Relaxed structures: ScTe

The amount of Cl in ScTe was varied, by putting it in place of one Te atom (site 1 of 2) in cells of 32 and 8 atoms. In each cell the atoms and the lattice relaxed.

ScTe (P63/mmc), relaxed in PW91 (GPAW):
{"group": "P6_3/mmc", "cell": {"a": 4.127, "c": 13.761}, "sites": [["Sc", "4f", "1/3", "2/3", 0.6193], ["Te", "2a", 0, 0, 0], ["Te", "2c", "1/3", "2/3", 0.25]]}

Cl substituting for Te (site 1 of 2) in ScTe (P63/mmc), 6.25% Cl, relaxed in r2SCAN (VASP):
{"group": "P3m1", "cell": {"a": 8.251, "c": 13.814}, "sites": [["Cl", "1a", 0, 0, 0.274], ["Sc", "1a", 0, 0, 0.6192], ["Sc", "1a", 0, 0, 0.8771], ["Sc", "1c", "2/3", "1/3", 0.1161], ["Sc", "1c", "2/3", "1/3", 0.3795], ["Sc", "3d", 0.0206, 0.5103, 0.6191], ["Sc", "3d", 0.1619, 0.3237, 0.3795], ["Sc", "3d", 0.1953, 0.3906, 0.1116], ["Sc", "3d", 0.5173, 0.0347, 0.8815], ["Te", "1b", "1/3", "2/3", 0.4893], ["Te", "1b", "1/3", "2/3", 0.9654], ["Te", "1c", "2/3", "1/3", 0.7382], ["Te", "3d", 0.0006, 0.5003, 0.2517], ["Te", "3d", 0.166, 0.332, 0.7518], ["Te", "3d", 0.3196, 0.1598, 0.0104], ["Te", "3d", 0.3367, 0.1684, 0.5022]]}

Cl substituting for Te (site 1 of 2) in ScTe (P63/mmc), 6.25% Cl, relaxed in PBEsol (VASP):
{"group": "P3m1", "cell": {"a": 8.111, "c": 13.627}, "sites": [["Cl", "1a", 0, 0, 0.2614], ["Sc", "1a", 0, 0, 0.6175], ["Sc", "1a", 0, 0, 0.8795], ["Sc", "1c", "2/3", "1/3", 0.118], ["Sc", "1c", "2/3", "1/3", 0.3799], ["Sc", "3d", 0.0306, 0.5153, 0.6177], ["Sc", "3d", 0.1513, 0.3026, 0.3796], ["Sc", "3d", 0.1927, 0.3855, 0.1134], ["Sc", "3d", 0.5178, 0.0355, 0.8812], ["Te", "1b", "1/3", "2/3", 0.4774], ["Te", "1b", "1/3", "2/3", 0.9678], ["Te", "1c", "2/3", "1/3", 0.7353], ["Te", "3d", 0.0007, 0.5004, 0.2535], ["Te", "3d", 0.1664, 0.3328, 0.7534], ["Te", "3d", 0.3207, 0.1604, 0.0107], ["Te", "3d", 0.341, 0.1705, 0.5055]]}

Cl substituting for Te (site 1 of 2) in ScTe (P63/mmc), 25% Cl, relaxed in r2SCAN (VASP):
8
Lattice="4.1185 0 0 -2.0593 3.5668 0 0 0 13.239" pbc="T T T"
Te 0 0 0.147
Sc 2.059 1.189 1.754
Cl 0 2.378 3.31
Sc 2.059 1.189 4.865
Te 0 0 6.473
Sc 0 2.378 8.154
Te 2.059 1.189 9.929
Sc 0 2.378 11.704

Cl substituting for Te (site 1 of 2) in ScTe (P63/mmc), 25% Cl, relaxed in PBEsol (VASP):
8
Lattice="4.006 0 0 -2.003 3.4693 0 0 0 13.3329" pbc="T T T"
Te 0 0 0.141
Sc 2.003 1.156 1.769
Cl 0 2.313 3.333
Sc 2.003 1.156 4.897
Te 0 0 6.526
Sc 0 2.313 8.212
Te 2.003 1.156 10
Sc 0 2.313 11.787

Cl substituting for Te (site 1 of 2) in ScTe (P63/mmc), 25% Cl, relaxed in PW91 (GPAW):
8
Lattice="4.0913 0 0 -2.0456 3.5432 0 0 0 13.3615" pbc="T T T"
Te 0 0 0.137
Sc 2.046 1.181 1.749
Cl 0 2.362 3.34
Sc 2.046 1.181 4.932
Te 0 0 6.543
Sc 0 2.362 8.232
Te 2.046 1.181 10.021
Sc 0 2.362 11.81
